Relaxed structures: RuCoSi2

The outermost plane of Ru on both faces of a (001) film of RuCoSi2 was replaced by Ni, Pd or Ir. The film has 16 atoms in its cell. They relaxed, at the in-plane lattice that an earlier step gave it.

A (001) film of RuCoSi2, about 9 Å thick, with Pd for the outermost Ru, relaxed in PBEsol:
16
Lattice="4.5602 0 0 0 4.5613 0 0 0 20.5587" pbc="T T F"
Pd 0.526 2.956 6.469
Si 2.804 3.881 6.593
Si 0.467 0.708 7.237
Co 2.77 1.589 7.372
Si 4.081 2.986 8.747
Co 1.825 3.904 8.686
Si 1.863 1.572 9.483
Ru 4.057 0.65 9.59
Ru 0.54 2.931 10.969
Si 2.734 3.853 11.076
Si 0.516 0.705 11.812
Co 2.772 1.623 11.873
Co 1.827 3.869 13.187
Si 4.13 2.989 13.322
Si 1.793 1.6 13.966
Pd 4.071 0.676 14.09
